Crystal record: WPCl (P-6m2)

The starting structure is that of WSe2 (P6_3/mmc), with Se replaced by equal parts of P and Cl in one ordered arrangement.

How was it computed?
The geometry is from PBE+D3(BJ) (VASP, 520 eV cutoff) under symmetry constraints.

Computing times, on virtual CPUs of a shared server
Method | k-points | One run
PBE+D3(BJ) (VASP) | 14×14×3 | 2.6 min on 1 CPU
r2SCAN+rVV10 (VASP) | 14×14×3 | 6.3 min on 1 CPU
One run is the wall time to compute the 6-atom cell from scratch, at fixed geometry with those k-points, plus any analysis of its bands, orbitals and charges, which differs between methods.

A machine-learned potential finds that this structure, once disturbed, distorts and gains at least 140 meV per atom. The density of states is a broadened average over interpolated bands, and can be 20% or more from the value at the Fermi level itself. The formation energy's elemental references include orthorhombic P.

Where are the atoms?
data_WPCl
_symmetry_space_group_name_H-M 'P-6m2'
_symmetry_Int_Tables_number 187
_cell_length_a 3.01
_cell_length_b 3.01
_cell_length_c 12.939
_cell_angle_alpha 90
_cell_angle_beta 90
_cell_angle_gamma 120
loop_
_atom_site_label
_atom_site_fract_x
_atom_site_fract_y
_atom_site_fract_z
P1 0 0 0.1369
Cl1 0.6667 0.3333 0.3583
W1 0 0 0.5
W2 0.6667 0.3333 0

What does the calculation predict?
Property | PBE+D3(BJ)
Formation energy (eV/atom) | 0.006
Volume per atom (Å³) | 16.92
Density of states at E_F (states/eV per atom) | 0.64

It has no band gap in PBE+D3(BJ), and the states at the Fermi level are mainly W d and P p. Local-orbital LDA in the program SIESTA disagrees on the formation energy, giving −0.180 eV/atom.